Relaxed structures: GaP

Biaxial strain was applied to GaP in the (001) plane. Positive strain is tensile. The atoms and the rest of the lattice relaxed, so that the only stress is the imposed one.

GaP (F-43m), relaxed in PBE (CP2K):
{"group": "F-43m", "cell": {"a": 5.517}, "sites": [["Ga", "4a", 0, 0, 0], ["P", "4d", 0.25, 0.25, 0.75]]}

GaP (F-43m), -0.75% biaxial strain in the (001) plane, relaxed in PBEsol (VASP):
{"group": "I-4m2", "cell": {"a": 3.814, "c": 5.472}, "sites": [["Ga", "2a", 0, 0, 0], ["P", "2d", 0, 0.5, 0.75]]}

GaP (F-43m), -0.75% biaxial strain in the (001) plane, relaxed in r2SCAN (GPAW):
{"group": "I-4m2", "cell": {"a": 3.845, "c": 5.516}, "sites": [["Ga", "2a", 0, 0, 0], ["P", "2d", 0, 0.5, 0.75]]}

GaP (F-43m), -0.75% biaxial strain in the (001) plane, relaxed in PBE (CP2K):
{"group": "I-4m2", "cell": {"a": 3.872, "c": 5.551}, "sites": [["Ga", "2a", 0, 0, 0], ["P", "2d", 0, 0.5, 0.75]]}

GaP (F-43m), -1.5% biaxial strain in the (001) plane, relaxed in PBEsol (VASP):
{"group": "I-4m2", "cell": {"a": 3.786, "c": 5.507}, "sites": [["Ga", "2a", 0, 0, 0], ["P", "2d", 0, 0.5, 0.75]]}

GaP (F-43m), -1.5% biaxial strain in the (001) plane, relaxed in r2SCAN (GPAW):
{"group": "I-4m2", "cell": {"a": 3.816, "c": 5.552}, "sites": [["Ga", "2a", 0, 0, 0], ["P", "2d", 0, 0.5, 0.75]]}

GaP (F-43m), -1.5% biaxial strain in the (001) plane, relaxed in PBE (CP2K):
{"group": "I-4m2", "cell": {"a": 3.842, "c": 5.585}, "sites": [["Ga", "2a", 0, 0, 0], ["P", "2d", 0, 0.5, 0.75]]}

GaP (F-43m), -2.25% biaxial strain in the (001) plane, relaxed in PBEsol (VASP):
{"group": "I-4m2", "cell": {"a": 3.757, "c": 5.543}, "sites": [["Ga", "2a", 0, 0, 0], ["P", "2d", 0, 0.5, 0.75]]}

GaP (F-43m), -2.25% biaxial strain in the (001) plane, relaxed in r2SCAN (GPAW):
{"group": "I-4m2", "cell": {"a": 3.787, "c": 5.588}, "sites": [["Ga", "2a", 0, 0, 0], ["P", "2d", 0, 0.5, 0.75]]}

GaP (F-43m), -2.25% biaxial strain in the (001) plane, relaxed in PBE (CP2K):
{"group": "I-4m2", "cell": {"a": 3.813, "c": 5.619}, "sites": [["Ga", "2a", 0, 0, 0], ["P", "2d", 0, 0.5, 0.75]]}

GaP (F-43m), -2.25% biaxial strain in the (001) plane, other dimensions held, relaxed in PBEsol (VASP):
{"group": "I-4m2", "cell": {"a": 3.757, "c": 5.435}, "sites": [["Ga", "2a", 0, 0, 0], ["P", "2d", 0, 0.5, 0.75]]}

GaP (F-43m), -2.25% biaxial strain in the (001) plane, other dimensions held, relaxed in r2SCAN (GPAW):
{"group": "I-4m2", "cell": {"a": 3.787, "c": 5.479}, "sites": [["Ga", "2a", 0, 0, 0], ["P", "2d", 0, 0.5, 0.75]]}

GaP (F-43m), -2.25% biaxial strain in the (001) plane, other dimensions held, relaxed in PBE (CP2K):
{"group": "I-4m2", "cell": {"a": 3.813, "c": 5.517}, "sites": [["Ga", "2a", 0, 0, 0], ["P", "2d", 0, 0.5, 0.75]]}
